Relaxed structures: WIr2Ga

Films of WIr2Ga with (110) faces were cut to different thicknesses. Each has the bulk's composition, and bare surfaces. The in-plane lattice was held at the bulk's, and all atoms relaxed.

The (110) surface of WIr2Ga (P4/mmm), 4.0 Å film, relaxed in r2SCAN:
8
Lattice="7.1744 0 0 0 4.0013 0 0 0 14.9931" pbc="T T F"
Ga 3.587 0 6.245
Ir 1.928 2.001 6.578
Ir 5.246 2.001 6.578
W 0 0 6.699
W 0 2.001 8.294
Ir 1.928 0 8.415
Ir 5.246 0 8.415
Ga 3.587 2.001 8.748

The (110) surface of WIr2Ga (P4/mmm), 4.0 Å film, relaxed in PBEsol:
8
Lattice="7.1853 0 0 0 3.9822 0 0 0 14.9931" pbc="T T F"
Ga 3.593 0 6.261
Ir 1.917 1.991 6.583
Ir 5.268 1.991 6.583
W 0 0 6.69
W 0 1.991 8.303
Ir 1.917 0 8.41
Ir 5.268 0 8.41
Ga 3.593 1.991 8.732

The (110) surface of WIr2Ga (P4/mmm), 6.0 Å film, relaxed in r2SCAN:
12
Lattice="7.1744 0 0 0 4.0013 0 0 0 16.9862" pbc="T T F"
Ga 3.587 0 6.101
Ir 1.921 2.001 6.585
Ir 5.254 2.001 6.585
W 0 0 6.654
Ir 1.836 0 8.493
Ir 5.338 0 8.493
W 0 2.001 8.493
Ga 3.587 2.001 8.493
W 0 0 10.332
Ir 1.921 2.001 10.401
Ir 5.254 2.001 10.401
Ga 3.587 0 10.885

The (110) surface of WIr2Ga (P4/mmm), 6.0 Å film, relaxed in PBEsol:
12
Lattice="7.1853 0 0 0 3.9822 0 0 0 16.9862" pbc="T T F"
Ga 3.593 0 6.12
Ir 1.916 1.991 6.596
Ir 5.269 1.991 6.596
W 0 0 6.652
Ir 1.823 0 8.493
Ir 5.362 0 8.493
W 0 1.991 8.493
Ga 3.593 1.991 8.493
W 0 0 10.334
Ir 1.916 1.991 10.39
Ir 5.269 1.991 10.39
Ga 3.593 0 10.866

The (110) surface of WIr2Ga (P4/mmm), 8.0 Å film, relaxed in r2SCAN:
16
Lattice="7.1744 0 0 0 4.0013 0 0 0 18.9793" pbc="T T F"
Ga 3.587 0 6.061
Ir 1.92 2.001 6.56
Ir 5.255 2.001 6.56
W 0 0 6.705
W 0 2.001 8.449
Ga 3.587 2.001 8.411
Ir 1.875 0 8.501
Ir 5.3 0 8.501
W 0 0 10.531
Ir 1.875 2.001 10.478
Ir 5.3 2.001 10.478
Ga 3.587 0 10.568
W 0 2.001 12.275
Ir 1.92 0 12.419
Ir 5.255 0 12.419
Ga 3.587 2.001 12.918

The (110) surface of WIr2Ga (P4/mmm), 8.0 Å film, relaxed in PBEsol:
16
Lattice="7.1853 0 0 0 3.9822 0 0 0 18.9793" pbc="T T F"
Ga 3.593 0 6.097
Ir 1.907 1.991 6.577
Ir 5.279 1.991 6.577
W 0 0 6.706
Ga 3.593 1.991 8.416
Ir 1.865 0 8.506
Ir 5.321 0 8.506
W 0 1.991 8.461
W 0 0 10.518
Ir 1.865 1.991 10.474
Ir 5.321 1.991 10.474
Ga 3.593 0 10.563
W 0 1.991 12.273
Ir 1.907 0 12.402
Ir 5.279 0 12.402
Ga 3.593 1.991 12.883

The (110) surface of WIr2Ga (P4/mmm), 10.0 Å film, relaxed in r2SCAN:
20
Lattice="7.1744 0 0 0 4.0013 0 0 0 20.9725" pbc="T T F"
Ga 3.587 0 6.055
W 0 0 6.649
Ir 1.952 2.001 6.58
Ir 5.223 2.001 6.58
W 0 2.001 8.404
Ir 1.837 0 8.506
Ir 5.337 0 8.506
Ga 3.587 2.001 8.454
W 0 0 10.486
Ga 3.587 0 10.486
Ir 1.849 2.001 10.486
Ir 5.326 2.001 10.486
Ir 1.837 0 12.467
Ir 5.337 0 12.467
Ga 3.587 2.001 12.519
W 0 2.001 12.568
W 0 0 14.324
Ir 1.952 2.001 14.393
Ir 5.223 2.001 14.393
Ga 3.587 0 14.918

The (110) surface of WIr2Ga (P4/mmm), 10.0 Å film, relaxed in PBEsol:
20
Lattice="7.1853 0 0 0 3.9822 0 0 0 20.9725" pbc="T T F"
Ga 3.593 0 6.094
Ir 1.938 1.991 6.599
Ir 5.247 1.991 6.599
W 0 0 6.659
W 0 1.991 8.428
Ir 1.827 0 8.513
Ir 5.359 0 8.513
Ga 3.593 1.991 8.459
W 0 0 10.486
Ga 3.593 0 10.486
Ir 1.848 1.991 10.486
Ir 5.337 1.991 10.486
Ir 1.827 0 12.459
Ir 5.359 0 12.459
W 0 1.991 12.545
Ga 3.593 1.991 12.513
W 0 0 14.314
Ir 1.938 1.991 14.373
Ir 5.247 1.991 14.373
Ga 3.593 0 14.878
